Ga7AsSb6 (I-4m2)

Ga7AsSb6 was modelled from In7AsSb6 (I-4m2; itself made from InSb by substitution) by replacing In by Ga.

Method
The geometry is from r2SCAN (our DFT code, 500 eV cutoff) under symmetry constraints. Single-point runs followed with the hybrid HISS+SOC (our DFT code). Values from the hybrid HSE06 (our DFT code) and PBEsol (our DFT code) follow a separate relaxation.

Computing times, on virtual CPUs of a shared AMD EPYC server
Method | k-points | One run
r2SCAN (our DFT code) | 6×6×6 | 3.1 min on 1 CPU
r2SCAN (VASP) | 6×6×6 | not given
PBEsol (our DFT code) | 6×6×6 | 1.7 min on 1 CPU
r2SCAN+SOC (our DFT code) | 6×6×6 | 2.5 min on 4 CPUs
TASK (VASP) | 6×6×6 | not given
HISS+SOC (our DFT code) | 3×3×3 | 2.8 min on 12 CPUs
HSE06 (our DFT code) | 4×4×4 | 86 s on 6 CPUs
One run is the wall time to compute the 14-atom cell from scratch, at fixed geometry with those k-points, plus any analysis of its bands, orbitals and charges, which differs between methods. Semilocal runs correct the energies, forces and stresses of HSE06 (our DFT code) for a coarse k-mesh, and a single run's time leaves them out.

HISS is a doubly range-separated hybrid on PBE, with exact exchange only at middle range. The HSE06 k-mesh is coarse, which can put its gap about 0.1 eV off.

Structure
The crystal is tetragonal, I-4m2 (No. 119), with a = 4.298 Å, c = 42.343 Å. Its sites are As 2c (0, 1/2, 1/4); Ga 2a (0, 0, 0), 4e (0, 0, 0.4271), 4e (0, 0, 0.1457), 4e (0, 0, 0.2816); Sb 4f (0, 1/2, 0.1093), 4f (1/2, 0, 0.1820), 4f (1/2, 0, 0.0364).

Properties
Property | Method and value
Band gap (eV) | r2SCAN gives 0.35, HSE06 gives 0.68, PBEsol gives 0.00, HISS+SOC gives 0.78
Formation energy (eV/atom) | r2SCAN gives −0.248, HSE06 gives −0.267, PBEsol gives −0.133
Volume per atom (Å³) | r2SCAN gives 27.93, HSE06 gives 28.03, PBEsol gives 27.67
Harmonic-mean electron mass (m_e) | r2SCAN gives 0.023, HSE06 gives 0.037
Harmonic-mean hole mass (m_e) | r2SCAN gives 0.06, HSE06 gives 0.08

In r2SCAN the gap is direct; the valence edge is mainly Sb p; the conduction edge is mainly Ga s and Sb s.

Stability
At 0 K, the machine-learned potential PET-OMAD-S finds no imaginary vibration in a supercell of 56 atoms.